Relaxed structures: NbVGe2Sb2

In NbVGe2Sb2, a fraction x of the V atoms was replaced by Ta. Every composition used one cell of 12 atoms with 2 of these sites, and the atoms and the lattice relaxed.

NbVGe2Sb2 (P4mm), relaxed in r2SCAN (VASP):
{"group": "P4mm", "cell": {"a": 3.682, "c": 8.056}, "sites": [["Ge", "2c", 0, 0.5, 0.2527], ["Nb", "1a", 0, 0, 0.0005], ["Sb", "1a", 0, 0, 0.6214], ["Sb", "1b", 0.5, 0.5, 0.8521], ["V", "1b", 0.5, 0.5, 0.4893]]}

NbVGe2Sb2 (P4mm), relaxed in PBEsol (GPAW):
{"group": "P4mm", "cell": {"a": 3.653, "c": 8.0}, "sites": [["Ge", "2c", 0, 0.5, 0.2526], ["Nb", "1b", 0.5, 0.5, 0.9999], ["Sb", "1a", 0, 0, 0.8521], ["Sb", "1b", 0.5, 0.5, 0.6216], ["V", "1a", 0, 0, 0.49]]}

Nb2TaVGe4Sb4 (I4mm), relaxed in PBEsol (GPAW):
{"group": "I4mm", "cell": {"a": 5.207, "c": 16.171}, "sites": [["Ge", "8c", 0.2479, 0.2479, 0.6242], ["Nb", "4b", 0, 0.5, 0.4996], ["Sb", "2a", 0, 0, 0.4292], ["Sb", "2a", 0, 0, 0.9265], ["Sb", "4b", 0, 0.5, 0.3135], ["Ta", "2a", 0, 0, 0.2458], ["V", "2a", 0, 0, 0.7444]]}

NbTaGe2Sb2 (P4mm), relaxed in r2SCAN (VASP):
{"group": "P4mm", "cell": {"a": 3.735, "c": 8.206}, "sites": [["Ge", "2c", 0, 0.5, 0.2453], ["Nb", "1a", 0, 0, 0.9991], ["Sb", "1a", 0, 0, 0.631], ["Sb", "1b", 0.5, 0.5, 0.8581], ["Ta", "1b", 0.5, 0.5, 0.4899]]}

NbTaGe2Sb2 (P4mm), relaxed in PBEsol (GPAW):
{"group": "P4mm", "cell": {"a": 3.703, "c": 8.16}, "sites": [["Ge", "2c", 0, 0.5, 0.2448], ["Nb", "1b", 0.5, 0.5, 0.9986], ["Sb", "1a", 0, 0, 0.8584], ["Sb", "1b", 0.5, 0.5, 0.6314], ["Ta", "1a", 0, 0, 0.4906]]}
